Crystal record: In3Al5P6Bi2 (R3m)

In3Al5P6Bi2 was built from In3Al5P6Sb2 (R3m; itself made from AlP by substitution) by replacing Sb by Bi.

Our DFT code relaxed the cell in r2SCAN, with our DFT code's soft PAW datasets, plane waves to 500 eV, Gaussian smearing of 0.1 eV. A copy was also relaxed with PBEsol (our DFT code) and the machine-learned potential PET-MAD-S 1.6.

Computing times, on virtual CPUs of a shared AMD EPYC server
Method | k-points | One run
r2SCAN (our DFT code) | 8×8×8 | 2.6 min on 2 CPUs
PBEsol (our DFT code) | 8×8×8 | 3 min on 1 CPU
r2SCAN-L (VASP) | 8×8×8 | not given
r2SCAN+rVV10 (our DFT code) | 8×8×8 | 95 s on 2 CPUs
HSE06 (our DFT code) | 8×8×8 | 2.3 min on 16 CPUs
PET-MAD-S 1.6 | n/a | 1.1 s on 1 CPU
One run is the wall time to compute the 16-atom cell from scratch, at fixed geometry with those k-points, plus any analysis of its bands, orbitals and charges, which differs between methods.

A machine-learned potential finds that this structure, once disturbed, distorts and gains at least 25 meV per atom. The formation energy's elemental references include orthorhombic P. The density of states is a broadened average over interpolated bands, and can be 20% or more from the value at the Fermi level itself.

Trigonal, R3m (No. 160, hexagonal axes), with a = 4.105 Å, c = 82.090 Å
Al 3a (0, 0, 0.9996), 3a (0, 0, 0.3703), 3a (0, 0, 0.5028), 3a (0, 0, 0.8835), 3a (0, 0, 0.2539)
P 3a (0, 0, 0.3414), 3a (0, 0, 0.7120), 3a (0, 0, 0.0877), 3a (0, 0, 0.2248), 3a (0, 0, 0.5954), 3a (0, 0, 0.9709)
In 3a (0, 0, 0.7432), 3a (0, 0, 0.1184), 3a (0, 0, 0.6267)
Bi 3a (0, 0, 0.4696), 3a (0, 0, 0.8499)

Formation energy (eV/atom): r2SCAN gives −0.343, PBEsol gives −0.205, PET-MAD-S 1.6 gives −0.355
Volume per atom (Å³): r2SCAN gives 24.95, PBEsol gives 24.67, PET-MAD-S 1.6 gives 24.95
Bulk modulus (GPa): PET-MAD-S 1.6 gives 63
Density of states within 0.4 eV of E_F (states/eV per atom): r2SCAN gives 0.13, PBEsol gives 0.16
Highest phonon at Γ (cm⁻¹): PBEsol gives 429, PET-MAD-S 1.6 gives 458

It has no band gap in r2SCAN. It has none in HSE06 either.

At 0 K, PBEsol finds a vibration that is very soft or unstable.